Mg4Pd3Cu (R-3m)

This crystal was modelled from Mg4Pd3Au (R-3m) by replacing Au by Zn, then replacing Zn by Cu.

Method
Structure relaxed by r2SCAN in our DFT code. Relaxed separately: the hybrid HSE06 (our DFT code), PBEsol (our DFT code) and the machine-learned potential PET-OMat-S.

Computing times, on virtual CPUs of a shared AMD EPYC server
Method | k-points | One run
r2SCAN (our DFT code) | 10×10×10 | 1.7 min on 1 CPU
PBEsol (our DFT code) | 10×10×10 | 72 s on 1 CPU
LAK (VASP) | 10×10×10 | not given
HSE06 (our DFT code) | 8×8×8 | 86 s on 8 CPUs
PET-OMat-S | n/a | under 1 s on 1 CPU
One run is the wall time to compute the 8-atom cell from scratch, at fixed geometry with those k-points, plus any analysis of its bands, orbitals and charges, which differs between methods.

HSE06 tends to make a metal's bands too wide and its moments too large, so a GGA is often nearer to measurement. The density of states is a broadened average over interpolated bands, and can be 20% or more from the value at the Fermi level itself.

Structure
The crystal is trigonal, R-3m (No. 166, hexagonal axes), with a = 4.452 Å, c = 21.846 Å. Its sites are Mg 6c (0, 0, 0.1249), 6c (0, 0, 0.3748); Pd 3a (0, 0, 0), 6c (0, 0, 0.2489); Cu 3b (0, 0, 1/2).

Properties
Formation energy (eV/atom): r2SCAN gives −0.553, HSE06 gives −0.673, PBEsol gives −0.534, PET-OMat-S gives −0.565
Volume per atom (Å³): r2SCAN gives 15.62, HSE06 gives 15.89, PBEsol gives 15.46, PET-OMat-S gives 16.07
Bulk modulus (GPa): r2SCAN gives 96, HSE06 gives 88, PBEsol gives 97, PET-OMat-S gives 86
Density of states at E_F (states/eV per atom): r2SCAN gives 0.34, HSE06 gives 0.31, PBEsol gives 0.36
Shear modulus (GPa): r2SCAN gives 31, HSE06 gives 30, PBEsol gives 29, PET-OMat-S gives 21
Debye temperature from elasticity (K): r2SCAN gives 295, HSE06 gives 289, PBEsol gives 286, PET-OMat-S gives 244
Highest phonon at Γ (cm⁻¹): HSE06 gives 283, PBEsol gives 293, PET-OMat-S gives 278

It has no band gap in r2SCAN. It has none in HSE06 either.

Stability
At 0 K, PBEsol finds no imaginary vibration at the zone centre.